Relaxed structures: MgCd2ZnS4

A uniaxial stress strained MgCd2ZnS4 along [11-20]. Positive strain is tensile. The atoms and the rest of the lattice relaxed, so that the only stress is the imposed one.

MgCd2ZnS4 (P3m1), relaxed in PBEsol (VASP):
{"group": "P3m1", "cell": {"a": 3.999, "c": 13.163}, "sites": [["Cd", "1b", "1/3", "2/3", 0.0071], ["Cd", "1b", "1/3", "2/3", 0.4976], ["Mg", "1a", 0, 0, 0.749], ["S", "1a", 0, 0, 0.9342], ["S", "1b", "1/3", "2/3", 0.1985], ["S", "1b", "1/3", "2/3", 0.6886], ["S", "1c", "2/3", "1/3", 0.4256], ["Zn", "1c", "2/3", "1/3", 0.2494]]}

MgCd2ZnS4 (P3m1), relaxed in PBE (CP2K):
{"group": "P3m1", "cell": {"a": 4.077, "c": 13.411}, "sites": [["Cd", "1b", "1/3", "2/3", 0.0066], ["Cd", "1b", "1/3", "2/3", 0.4966], ["Mg", "1a", 0, 0, 0.7499], ["S", "1a", 0, 0, 0.935], ["S", "1b", "1/3", "2/3", 0.1981], ["S", "1b", "1/3", "2/3", 0.6882], ["S", "1c", "2/3", "1/3", 0.4258], ["Zn", "1c", "2/3", "1/3", 0.2497]]}

MgCd2ZnS4 (P3m1), -1.2% uniaxial strain along [11-20], relaxed in PBEsol (VASP):
{"group": "Cm", "cell": {"a": 6.966, "b": 3.951, "c": 13.196, "beta": 90.04}, "sites": [["Cd", "2a", 0.165, 0.5, 0.0075], ["Cd", "2a", 0.1686, 0.5, 0.4979], ["Mg", "2a", 0.4984, 0.5, 0.7492], ["S", "2a", 0.1661, 0.5, 0.1983], ["S", "2a", 0.1675, 0.5, 0.6883], ["S", "2a", 0.3381, 0, 0.4253], ["S", "2a", 0.4953, 0.5, 0.9339], ["Zn", "2a", 0.3343, 0, 0.2496]]}

MgCd2ZnS4 (P3m1), -1.2% uniaxial strain along [11-20], relaxed in PBE (CP2K):
{"group": "Cm", "cell": {"a": 7.097, "b": 4.032, "c": 13.44, "beta": 90.04}, "sites": [["Cd", "2a", 0.165, 0.5, 0.007], ["Cd", "2a", 0.1679, 0.5, 0.497], ["Mg", "2a", 0.5, 0.5, 0.75], ["S", "2a", 0.1657, 0.5, 0.198], ["S", "2a", 0.1685, 0.5, 0.688], ["S", "2a", 0.337, 0, 0.4255], ["S", "2a", 0.4957, 0.5, 0.9347], ["Zn", "2a", 0.3335, 0, 0.2499]]}

MgCd2ZnS4 (P3m1), -2.4% uniaxial strain along [11-20], relaxed in PBEsol (VASP):
{"group": "Cm", "cell": {"a": 7.004, "b": 3.903, "c": 13.229, "beta": 90.06}, "sites": [["Cd", "2a", 0.1637, 0.5, 0.0079], ["Cd", "2a", 0.1701, 0.5, 0.4983], ["Mg", "2a", 0.4968, 0.5, 0.7495], ["S", "2a", 0.1657, 0.5, 0.1981], ["S", "2a", 0.1682, 0.5, 0.688], ["S", "2a", 0.3424, 0, 0.4249], ["S", "2a", 0.4911, 0.5, 0.9336], ["Zn", "2a", 0.3355, 0, 0.2497]]}

MgCd2ZnS4 (P3m1), -3.6% uniaxial strain along [11-20], relaxed in PBEsol (VASP):
{"group": "Cm", "cell": {"a": 7.04, "b": 3.855, "c": 13.26, "beta": 90.09}, "sites": [["Cd", "2a", 0.1627, 0.5, 0.0083], ["Cd", "2a", 0.1713, 0.5, 0.4986], ["Mg", "2a", 0.4951, 0.5, 0.7498], ["S", "2a", 0.1652, 0.5, 0.1979], ["S", "2a", 0.1688, 0.5, 0.6877], ["S", "2a", 0.3464, 0, 0.4245], ["S", "2a", 0.4872, 0.5, 0.9333], ["Zn", "2a", 0.3367, 0, 0.25]]}

MgCd2ZnS4 (P3m1), -3.6% uniaxial strain along [11-20], other dimensions held, relaxed in PBEsol (VASP):
{"group": "Cm", "cell": {"a": 6.927, "b": 3.855, "c": 13.163, "beta": 90.0}, "sites": [["Cd", "2a", 0.1632, 0.5, 0.9914], ["Cd", "2a", 0.1701, 0.5, 0.501], ["Mg", "2a", 0.4968, 0.5, 0.2502], ["S", "2a", 0.1653, 0.5, 0.802], ["S", "2a", 0.1688, 0.5, 0.3122], ["S", "2a", 0.343, 0, 0.5758], ["S", "2a", 0.4903, 0.5, 0.067], ["Zn", "2a", 0.3357, 0, 0.7504]]}

MgCd2ZnS4 (P3m1), -3.6% uniaxial strain along [11-20], other dimensions held, relaxed in PBE (CP2K):
{"group": "Cm", "cell": {"a": 7.068, "b": 3.934, "c": 13.389, "beta": 90.0}, "sites": [["Cd", "2a", 0.1637, 0.5, 0.992], ["Cd", "2a", 0.1704, 0.5, 0.502], ["Mg", "2a", 0.4955, 0.5, 0.25], ["S", "2a", 0.1662, 0.5, 0.8021], ["S", "2a", 0.1673, 0.5, 0.3124], ["S", "2a", 0.343, 0, 0.5752], ["S", "2a", 0.491, 0.5, 0.0663], ["Zn", "2a", 0.3361, 0, 0.75]]}
